Relaxed structures: Cr2GaC

In Cr2GaC, one Cr atom in 16 was replaced by Na, Sc or Re. All runs used one cell of 32 atoms, in which the atoms and the lattice relaxed.

Na substituting for Cr in Cr2GaC (P63/mmc), 1 in 16, spin-polarized, relaxed in r2SCAN (doubtful):
{"group": "P3m1", "cell": {"a": 5.842, "c": 12.69}, "sites": [["C", "1b", "1/3", "2/3", 0.0013], ["C", "1b", "1/3", "2/3", 0.4994], ["C", "3d", 0.3386, 0.1693, 0.0035], ["C", "3d", 0.3476, 0.1738, 0.4912], ["Cr", "1a", 0, 0, 0.9111], ["Cr", "1c", "2/3", "1/3", 0.0932], ["Cr", "1c", "2/3", "1/3", 0.4128], ["Cr", "3d", 0.1656, 0.3312, 0.4142], ["Cr", "3d", 0.1663, 0.3326, 0.0824], ["Cr", "3d", 0.5016, 0.0033, 0.9173], ["Cr", "3d", 0.5026, 0.0052, 0.5799], ["Ga", "1a", 0, 0, 0.2477], ["Ga", "1c", "2/3", "1/3", 0.747], ["Ga", "3d", 0.0082, 0.5041, 0.2503], ["Ga", "3d", 0.1776, 0.3552, 0.7553], ["Na", "1a", 0, 0, 0.6045]]}

Na substituting for Cr in Cr2GaC (P63/mmc), 1 in 16, spin-polarized, relaxed in PBEsol (doubtful):
{"group": "P3m1", "cell": {"a": 5.704, "c": 12.499}, "sites": [["C", "1b", "1/3", "2/3", 0.0026], ["C", "1b", "1/3", "2/3", 0.4989], ["C", "3d", 0.3315, 0.1658, 0.0013], ["C", "3d", 0.3379, 0.169, 0.4936], ["Cr", "1a", 0, 0, 0.915], ["Cr", "1c", "2/3", "1/3", 0.0857], ["Cr", "1c", "2/3", "1/3", 0.4078], ["Cr", "3d", 0.1645, 0.329, 0.4127], ["Cr", "3d", 0.1661, 0.3323, 0.0852], ["Cr", "3d", 0.5004, 0.0009, 0.9197], ["Cr", "3d", 0.5055, 0.0109, 0.5768], ["Ga", "1a", 0, 0, 0.2489], ["Ga", "1c", "2/3", "1/3", 0.7464], ["Ga", "3d", 0.0021, 0.5011, 0.2477], ["Ga", "3d", 0.176, 0.352, 0.7583], ["Na", "1a", 0, 0, 0.6088]]}

Sc substituting for Cr in Cr2GaC (P63/mmc), 1 in 16, spin-polarized, relaxed in r2SCAN (doubtful):
{"group": "P3m1", "cell": {"a": 5.837, "c": 12.686}, "sites": [["C", "1b", "1/3", "2/3", 0.0031], ["C", "1b", "1/3", "2/3", 0.4995], ["C", "3d", 0.3378, 0.1689, 0.0037], ["C", "3d", 0.344, 0.172, 0.493], ["Cr", "1a", 0, 0, 0.9089], ["Cr", "1c", "2/3", "1/3", 0.096], ["Cr", "1c", "2/3", "1/3", 0.4038], ["Cr", "3d", 0.1649, 0.3298, 0.0834], ["Cr", "3d", 0.167, 0.3339, 0.4144], ["Cr", "3d", 0.5002, 0.0005, 0.9188], ["Cr", "3d", 0.501, 0.002, 0.5813], ["Ga", "1a", 0, 0, 0.2475], ["Ga", "1c", "2/3", "1/3", 0.747], ["Ga", "3d", 0.0182, 0.5091, 0.249], ["Ga", "3d", 0.1789, 0.3578, 0.7554], ["Sc", "1a", 0, 0, 0.5971]]}

Sc substituting for Cr in Cr2GaC (P63/mmc), 1 in 16, spin-polarized, relaxed in PBEsol (doubtful):
{"group": "P3m1", "cell": {"a": 5.724, "c": 12.466}, "sites": [["C", "1b", "1/3", "2/3", 0.0036], ["C", "1b", "1/3", "2/3", 0.499], ["C", "3d", 0.3316, 0.1658, 0.001], ["C", "3d", 0.3401, 0.17, 0.4926], ["Cr", "1a", 0, 0, 0.9137], ["Cr", "1c", "2/3", "1/3", 0.0851], ["Cr", "1c", "2/3", "1/3", 0.4103], ["Cr", "3d", 0.0009, 0.5004, 0.9204], ["Cr", "3d", 0.1655, 0.331, 0.0851], ["Cr", "3d", 0.1672, 0.3345, 0.4121], ["Cr", "3d", 0.5023, 0.0046, 0.5804], ["Ga", "1a", 0, 0, 0.249], ["Ga", "1c", "2/3", "1/3", 0.7491], ["Ga", "3d", 0.0013, 0.5007, 0.2477], ["Ga", "3d", 0.1764, 0.3528, 0.7583], ["Sc", "1a", 0, 0, 0.5979]]}

Re substituting for Cr in Cr2GaC (P63/mmc), 1 in 16, spin-polarized, relaxed in PBEsol:
{"group": "P3m1", "cell": {"a": 5.687, "c": 12.435}, "sites": [["C", "1b", "1/3", "2/3", 0.0011], ["C", "1b", "1/3", "2/3", 0.4978], ["C", "3d", 0.3332, 0.1666, 0.0007], ["C", "3d", 0.3414, 0.1707, 0.4968], ["Cr", "1a", 0, 0, 0.9166], ["Cr", "1c", "2/3", "1/3", 0.0847], ["Cr", "1c", "2/3", "1/3", 0.4121], ["Cr", "3d", 0.0001, 0.5001, 0.9168], ["Cr", "3d", 0.0025, 0.5013, 0.5837], ["Cr", "3d", 0.1664, 0.3328, 0.0849], ["Cr", "3d", 0.1667, 0.3334, 0.4136], ["Ga", "1a", 0, 0, 0.2493], ["Ga", "1c", "2/3", "1/3", 0.751], ["Ga", "3d", 0.0009, 0.5004, 0.2489], ["Ga", "3d", 0.1704, 0.3409, 0.7535], ["Re", "1a", 0, 0, 0.5908]]}

Re substituting for Cr in Cr2GaC (P63/mmc), 1 in 16, spin-polarized, relaxed in r2SCAN (second run) (doubtful):
{"group": "P3m1", "cell": {"a": 5.878, "c": 12.69}, "sites": [["C", "1b", "1/3", "2/3", 0.498], ["C", "1b", "1/3", "2/3", 0.9972], ["C", "3d", 0.3341, 0.167, 0.0015], ["C", "3d", 0.3383, 0.1691, 0.4978], ["Cr", "1a", 0, 0, 0.9165], ["Cr", "1c", "2/3", "1/3", 0.0874], ["Cr", "1c", "2/3", "1/3", 0.415], ["Cr", "3d", 0.0011, 0.5006, 0.5885], ["Cr", "3d", 0.1667, 0.3335, 0.4118], ["Cr", "3d", 0.1682, 0.3365, 0.0844], ["Cr", "3d", 0.5026, 0.0051, 0.915], ["Ga", "1a", 0, 0, 0.2467], ["Ga", "1c", "2/3", "1/3", 0.7543], ["Ga", "3d", 0.0005, 0.5002, 0.2481], ["Ga", "3d", 0.1672, 0.3344, 0.7521], ["Re", "1a", 0, 0, 0.587]]}
